Computed properties of Mn2HgSi (P4/mmm)

Mn2HgSi was modelled from Mn2HgGe (Pmmm; itself made from TiAl by substitution) by replacing Ge by Si.

Our DFT code relaxed the cell in PBE, with our DFT code's soft PAW datasets, plane waves to 420 eV, Gaussian smearing of 0.1 eV. That geometry also served for r2SCAN (VASP). A copy was also relaxed with the machine-learned potential PET-OMat-S.

Computing times, on virtual CPUs of a shared Intel Xeon (Granite Rapids) server
Method | k-points | One run
PBE (our DFT code) | 12×10×6 | 2.3 min on 1 CPU
r2SCAN (VASP) | 12×10×6 | not given
PET-OMat-S | n/a | under 1 s on 1 CPU
One run is the wall time to compute the 4-atom cell from scratch, at fixed geometry with those k-points, plus any analysis of its bands, orbitals and charges, which differs between methods.

The cell's proportions changed by 39% as it relaxed. The density of states is a broadened average over interpolated bands, and can be 20% or more from the value at the Fermi level itself. The formation energy's elemental references include antiferromagnetic fcc Mn. The Fermi velocity is from interpolated bands, which at times puts it 10 to 20% too low. The spins were started parallel, and another order may lie lower.

data_Mn2HgSi
_symmetry_space_group_name_H-M 'P4/mmm'
_symmetry_Int_Tables_number 123
_cell_length_a 2.796
_cell_length_b 2.796
_cell_length_c 7.291
_cell_angle_alpha 90
_cell_angle_beta 90
_cell_angle_gamma 90
loop_
_atom_site_label
_atom_site_fract_x
_atom_site_fract_y
_atom_site_fract_z
Mn1 0.5 0.5 0.2956
Si1 0 0 0.5
Hg1 0 0 0

At 0 K, PBE finds no imaginary vibration at the zone centre. In PBE it is unstable against its elements.

Property | PBE | PET-OMat-S | r2SCAN
Formation energy (eV/atom) | 0.060 | 0.030 | n/a
Spin moment per atom (μB) | 1.19 | n/a | 1.43
Volume per atom (Å³) | 14.25 | 14.23 | n/a
Bulk modulus (GPa) | n/a | 111 | n/a
Density of states at E_F (states/eV per atom) | 0.67 | n/a | 0.51
Highest phonon at Γ (cm⁻¹) | 339 | 313 | n/a
Mean Fermi velocity (10⁵ m/s) | 3.3 | n/a | 4.3

It has no band gap in PBE, and the states at the Fermi level are mainly Mn d.